Crystal record: SnGeWO6 (P2)

This crystal was derived from SnGeSiO6 (P2; itself made from SiO2 by substitution) by replacing Si by W.

Structure relaxed by PBE in the program VASP. Also run on that structure: the hybrid HSE06@PBE (GPAW). Relaxed separately: the machine-learned potential PET-MAD-S 1.6.

Computing times, on virtual CPUs of a shared server
Method | k-points | One run
PBE (VASP) | 5×4×5 | not given
HSE06@PBE (GPAW) | 3×2×3 | 1.8 min on 4 CPUs
PET-MAD-S 1.6 | n/a | under 1 s on 1 CPU
One run is the wall time to compute the 9-atom cell from scratch, at fixed geometry with those k-points, plus any analysis of its bands, orbitals and charges, which differs between methods.

The cell's proportions changed by 40% as it relaxed. A machine-learned potential finds that this structure, once disturbed, distorts and gains at least 35 meV per atom. The HSE06@PBE k-mesh misses a band edge, which was reached by a step of 0.13 eV along the PBE bands. Spin-orbit coupling is left out of the properties listed below, though the crystal holds W.

Monoclinic, P2 (No. 3), with a = 5.867 Å, b = 5.664 Å, c = 5.914 Å, β = 104.3°
O 2e (0.748, 0.537, 0.084), 2e (0.485, 0.179, 0.259), 2e (0.232, 0.833, 0.434)
W 1c (1/2, 0.352, 0)
Ge 1d (1/2, 0.970, 1/2)
Sn 1b (0, 0.580, 1/2)

At 0 K, PET-MAD-S 1.6 finds it unstable, with imaginary vibration at the zone centre (down to 86i cm⁻¹).

Property | Method and value
Band gap (eV) | PBE gives 2.77, HSE06@PBE gives 3.98
Formation energy (eV/atom) | PBE gives −1.683
Volume per atom (Å³) | PBE gives 21.16, PET-MAD-S 1.6 gives 19.05
Harmonic-mean electron mass (m_e) | PBE gives 1.496
Harmonic-mean hole mass (m_e) | PBE gives 1.47

In PBE the gap is indirect; the valence edge is mainly O p and Sn s; the conduction edge is mainly W d and O p. mBJ in the program VASP has no result, as it failed a test of convergence.